Relaxed structures: HfTiS2Se2

One point defect at a time was put into HfTiS2Se2: S vacancy; Hf-on-Ti antisite; Ti-on-Hf antisite. The perfect cell has 36 atoms. Its lattice was held, and the atoms relaxed.

HfTiS2Se2 (C2/m), relaxed in r2SCAN+D3(BJ):
{"group": "C2/m", "cell": {"a": 13.45, "b": 3.587, "c": 6.212, "beta": 117.45}, "sites": [["Hf", "2d", 0, 0.5, 0.5], ["S", "4i", 0.1171, 0, 0.7943], ["Se", "4i", 0.1304, 0.5, 0.2854], ["Ti", "2a", 0, 0, 0]]}

A neutral S vacancy in HfTiS2Se2 (C2/m), 36-atom cell, relaxed in r2SCAN+D3(BJ):
35
Lattice="3.9098 5.3808 5.4781 -3.9098 5.3808 -5.4781 -9.5393 5.3808 5.5983" pbc="T T T"
Hf -5.372 7.174 -2.675
Se -7.703 7.174 -1.481
S -4.575 5.372 -1.128
S -4.575 8.977 -1.128
Ti -0.104 3.528 0.029
Ti -0.042 7.174 -0.015
Ti -6.7 5.376 0.062
Ti -6.7 8.973 0.062
S -2.247 3.571 1.128
S -2.195 7.174 1.099
S -2.247 10.778 1.128
S -8.874 9.045 1.273
Se 0.911 1.794 1.57
Se 0.917 5.372 1.553
Se -5.78 7.174 1.642
Se 0.917 8.977 1.553
Se -5.846 10.834 1.626
Hf -1.43 5.343 2.664
Hf -1.43 9.006 2.664
Hf -8.172 7.174 2.766
Hf -8.023 10.557 3.074
Se -3.747 5.452 4.027
Se -10.536 7.174 4.001
Se -3.747 8.896 4.027
Se -10.445 10.764 3.953
Se -10.445 14.347 3.953
S -0.515 7.174 4.264
S -7.384 12.555 4.406
S -7.337 5.497 4.544
S -7.337 8.852 4.544
Ti -2.487 7.174 5.331
Ti 3.806 5.44 5.507
S -4.965 10.685 6.751
Se -1.936 8.896 7.104
Hf -4.113 9.172 8.552

A neutral Hf-on-Ti antisite in HfTiS2Se2 (C2/m), 36-atom cell, relaxed in r2SCAN+D3(BJ):
{"group": "C2/m", "cell": {"a": 13.46, "b": 10.762, "c": 12.425, "beta": 117.54}, "sites": [["Hf", "2a", 0, 0, 0], ["Hf", "4i", 0.0009, 0.5, 0.2509], ["Hf", "8j", 0.0002, 0.1677, 0.252], ["S", "4i", 0.117, 0, 0.7194], ["S", "4i", 0.1202, 0, 0.2276], ["S", "8j", 0.1172, 0.3342, 0.7195], ["S", "8j", 0.1174, 0.3335, 0.2203], ["Se", "4i", 0.1304, 0.5, 0.9875], ["Se", "4i", 0.1307, 0.5, 0.4876], ["Se", "8j", 0.1307, 0.1671, 0.489], ["Se", "8j", 0.1327, 0.1721, 0.9853], ["Ti", "2c", 0, 0, 0.5], ["Ti", "4g", 0, 0.3356, 0], ["Ti", "4h", 0, 0.3336, 0.5]]}

A neutral Ti-on-Hf antisite in HfTiS2Se2 (C2/m), 36-atom cell, relaxed in r2SCAN+D3(BJ):
{"group": "C2/m", "cell": {"a": 13.46, "b": 10.762, "c": 12.425, "beta": 117.54}, "sites": [["Hf", "2a", 0, 0, 0], ["Hf", "4g", 0, 0.3329, 0], ["Hf", "4h", 0, 0.3312, 0.5], ["S", "4i", 0.1166, 0.5, 0.9698], ["S", "4i", 0.1169, 0.5, 0.4706], ["S", "8j", 0.1144, 0.1605, 0.4716], ["S", "8j", 0.1167, 0.1662, 0.9687], ["Se", "4i", 0.1277, 0, 0.7297], ["Se", "4i", 0.1305, 0, 0.2382], ["Se", "8j", 0.1301, 0.3329, 0.7373], ["Se", "8j", 0.1303, 0.3325, 0.2385], ["Ti", "2c", 0, 0, 0.5], ["Ti", "4i", 0.0009, 0.5, 0.2512], ["Ti", "8j", 0.0003, 0.1652, 0.2522]]}
